Relaxed structures: LaS

Biaxial strain was applied to LaS in the (001) plane. Positive strain is tensile. The atoms and the rest of the lattice relaxed, so that the only stress is the imposed one.

LaS (Fm-3m), relaxed in PBE+D3(BJ) (Quantum ESPRESSO):
{"group": "Fm-3m", "cell": {"a": 5.819}, "sites": [["La", "4a", 0, 0, 0], ["S", "4b", 0, 0, 0.5]]}

LaS (Fm-3m), -1% biaxial strain in the (001) plane, relaxed in PBE (VASP):
{"group": "I4/mmm", "cell": {"a": 4.115, "c": 5.892}, "sites": [["La", "2a", 0, 0, 0], ["S", "2b", 0, 0, 0.5]]}

LaS (Fm-3m), +1% biaxial strain in the (001) plane, relaxed in PBE (VASP):
{"group": "I4/mmm", "cell": {"a": 4.198, "c": 5.864}, "sites": [["La", "2a", 0, 0, 0], ["S", "2b", 0, 0, 0.5]]}

LaS (Fm-3m), +2% biaxial strain in the (001) plane, relaxed in PBE (VASP):
{"group": "I4/mmm", "cell": {"a": 4.239, "c": 5.85}, "sites": [["La", "2a", 0, 0, 0], ["S", "2b", 0, 0, 0.5]]}

LaS (Fm-3m), +2% biaxial strain in the (001) plane, relaxed in PBE+D3(BJ) (Quantum ESPRESSO):
{"group": "I4/mmm", "cell": {"a": 4.197, "c": 5.797}, "sites": [["La", "2a", 0, 0, 0], ["S", "2b", 0, 0, 0.5]]}

LaS (Fm-3m), +2% biaxial strain in the (001) plane, relaxed in r2SCAN (VASP):
{"group": "I4/mmm", "cell": {"a": 4.243, "c": 5.855}, "sites": [["La", "2a", 0, 0, 0], ["S", "2b", 0, 0, 0.5]]}

LaS (Fm-3m), +2% biaxial strain in the (001) plane, other dimensions held, relaxed in PBE (VASP):
{"group": "I4/mmm", "cell": {"a": 4.239, "c": 5.878}, "sites": [["La", "2a", 0, 0, 0], ["S", "2b", 0, 0, 0.5]]}
